Relaxed structures: W2Mo2S5Se3

One point defect at a time was put into W2Mo2S5Se3: Se-on-S antisite (site 3 of 5); S vacancy (site 5 of 5); W vacancy (site 1 of 2). The perfect cell has 36 atoms. Its lattice was held, and the atoms relaxed.

W2Mo2S5Se3 (P3m1), relaxed in r2SCAN+D3(BJ) (VASP):
{"group": "P3m1", "cell": {"a": 3.215, "c": 25.264}, "sites": [["Mo", "1b", "1/3", "2/3", 0.3794], ["Mo", "1b", "1/3", "2/3", 0.8743], ["S", "1a", 0, 0, 0.4398], ["S", "1b", "1/3", "2/3", 0.0653], ["S", "1b", "1/3", "2/3", 0.1877], ["S", "1b", "1/3", "2/3", 0.5609], ["S", "1b", "1/3", "2/3", 0.6833], ["Se", "1a", 0, 0, 0.3121], ["Se", "1a", 0, 0, 0.8075], ["Se", "1a", 0, 0, 0.9411], ["W", "1a", 0, 0, 0.1265], ["W", "1a", 0, 0, 0.6221]]}

A neutral Se-on-S antisite (site 3 of 5) in W2Mo2S5Se3 (P3m1), 36-atom cell, relaxed in r2SCAN+D3(BJ) (VASP):
{"group": "P31m", "cell": {"a": 5.568, "c": 25.264}, "sites": [["Mo", "1a", 0, 0, 0.1268], ["Mo", "1a", 0, 0, 0.62], ["Mo", "2b", "1/3", "2/3", 0.127], ["Mo", "2b", "1/3", "2/3", 0.62], ["S", "1a", 0, 0, 0.3171], ["S", "1a", 0, 0, 0.4394], ["S", "1a", 0, 0, 0.8117], ["S", "2b", "1/3", "2/3", 0.317], ["S", "2b", "1/3", "2/3", 0.4394], ["S", "2b", "1/3", "2/3", 0.8103], ["S", "2b", "1/3", "2/3", 0.933], ["S", "3c", 0, 0.6666, 0.5596], ["Se", "1a", 0, 0, 0.9393], ["Se", "3c", 0, 0.6659, 0.0601], ["Se", "3c", 0, 0.6668, 0.6872], ["Se", "3c", 0, 0.6669, 0.1938], ["W", "3c", 0, 0.6631, 0.8718], ["W", "3c", 0, 0.6667, 0.3782]]}

A neutral Se-on-S antisite (site 3 of 5) in W2Mo2S5Se3 (P3m1), 36-atom cell, relaxed in PBE+D3(BJ) (VASP):
{"group": "P31m", "cell": {"a": 5.535, "c": 24.729}, "sites": [["Mo", "1a", 0, 0, 0.1266], ["Mo", "1a", 0, 0, 0.6201], ["Mo", "2b", "1/3", "2/3", 0.1268], ["Mo", "2b", "1/3", "2/3", 0.6201], ["S", "1a", 0, 0, 0.3151], ["S", "1a", 0, 0, 0.4412], ["S", "1a", 0, 0, 0.8097], ["S", "2b", "1/3", "2/3", 0.315], ["S", "2b", "1/3", "2/3", 0.4412], ["S", "2b", "1/3", "2/3", 0.8084], ["S", "2b", "1/3", "2/3", 0.9349], ["S", "3c", 0, 0.6666, 0.558], ["Se", "1a", 0, 0, 0.9415], ["Se", "3c", 0, 0.6656, 0.0578], ["Se", "3c", 0, 0.6668, 0.6895], ["Se", "3c", 0, 0.667, 0.1957], ["W", "3c", 0, 0.6633, 0.8717], ["W", "3c", 0, 0.6667, 0.3781]]}

A neutral S vacancy (site 5 of 5) in W2Mo2S5Se3 (P3m1), 36-atom cell, relaxed in r2SCAN+D3(BJ) (VASP):
{"group": "P31m", "cell": {"a": 5.568, "c": 25.264}, "sites": [["Mo", "1a", 0, 0, 0.1258], ["Mo", "1a", 0, 0, 0.6199], ["Mo", "2b", "1/3", "2/3", 0.1259], ["Mo", "2b", "1/3", "2/3", 0.6198], ["S", "1a", 0, 0, 0.3184], ["S", "1a", 0, 0, 0.812], ["S", "1a", 0, 0, 0.9344], ["S", "2b", "1/3", "2/3", 0.3176], ["S", "2b", "1/3", "2/3", 0.4396], ["S", "2b", "1/3", "2/3", 0.812], ["S", "2b", "1/3", "2/3", 0.9344], ["S", "3c", 0, 0.6671, 0.5594], ["Se", "3c", 0, 0.6666, 0.6871], ["Se", "3c", 0, 0.6666, 0.059], ["Se", "3c", 0, 0.6668, 0.1927], ["W", "3c", 0, 0.6667, 0.8732], ["W", "3c", 0, 0.6708, 0.3787]]}

A neutral S vacancy (site 5 of 5) in W2Mo2S5Se3 (P3m1), 36-atom cell, relaxed in PBE+D3(BJ) (VASP):
{"group": "P31m", "cell": {"a": 5.535, "c": 24.729}, "sites": [["Mo", "1a", 0, 0, 0.1256], ["Mo", "1a", 0, 0, 0.6202], ["Mo", "2b", "1/3", "2/3", 0.1256], ["Mo", "2b", "1/3", "2/3", 0.6202], ["S", "1a", 0, 0, 0.316], ["S", "1a", 0, 0, 0.8102], ["S", "1a", 0, 0, 0.9364], ["S", "2b", "1/3", "2/3", 0.3156], ["S", "2b", "1/3", "2/3", 0.4412], ["S", "2b", "1/3", "2/3", 0.8102], ["S", "2b", "1/3", "2/3", 0.9364], ["S", "3c", 0, 0.6671, 0.5581], ["Se", "3c", 0, 0.6666, 0.0567], ["Se", "3c", 0, 0.6666, 0.6896], ["Se", "3c", 0, 0.6669, 0.1947], ["W", "3c", 0, 0.6667, 0.8733], ["W", "3c", 0, 0.6712, 0.3784]]}

A neutral W vacancy (site 1 of 2) in W2Mo2S5Se3 (P3m1), 36-atom cell, spin-polarized, relaxed in r2SCAN+D3(BJ) (VASP):
{"group": "P31m", "cell": {"a": 5.568, "c": 25.264}, "sites": [["Mo", "3c", 0, 0.3334, 0.6213], ["Mo", "3c", 0, 0.3336, 0.1239], ["S", "1a", 0, 0, 0.5611], ["S", "2b", "1/3", "2/3", 0.561], ["S", "3c", 0, 0.3333, 0.4397], ["S", "3c", 0, 0.3333, 0.3173], ["S", "3c", 0, 0.3466, 0.9344], ["S", "3c", 0, 0.3609, 0.8128], ["Se", "1a", 0, 0, 0.0571], ["Se", "1a", 0, 0, 0.1908], ["Se", "1a", 0, 0, 0.6888], ["Se", "2b", "1/3", "2/3", 0.057], ["Se", "2b", "1/3", "2/3", 0.1909], ["Se", "2b", "1/3", "2/3", 0.6887], ["W", "1a", 0, 0, 0.3785], ["W", "2b", "1/3", "2/3", 0.3785], ["W", "2b", "1/3", "2/3", 0.875]]}

A neutral W vacancy (site 1 of 2) in W2Mo2S5Se3 (P3m1), 36-atom cell, spin-polarized, relaxed in PBE+D3(BJ) (VASP):
{"group": "P31m", "cell": {"a": 5.535, "c": 24.729}, "sites": [["Mo", "3c", 0, 0.3336, 0.1238], ["Mo", "3c", 0, 0.3336, 0.6219], ["S", "1a", 0, 0, 0.56], ["S", "2b", "1/3", "2/3", 0.5599], ["S", "3c", 0, 0.3333, 0.3151], ["S", "3c", 0, 0.3333, 0.4413], ["S", "3c", 0, 0.3464, 0.9359], ["S", "3c", 0, 0.3474, 0.8112], ["Se", "1a", 0, 0, 0.0547], ["Se", "1a", 0, 0, 0.1928], ["Se", "1a", 0, 0, 0.6916], ["Se", "2b", "1/3", "2/3", 0.0546], ["Se", "2b", "1/3", "2/3", 0.1929], ["Se", "2b", "1/3", "2/3", 0.6916], ["W", "1a", 0, 0, 0.3782], ["W", "2b", "1/3", "2/3", 0.3782], ["W", "2b", "1/3", "2/3", 0.8737]]}
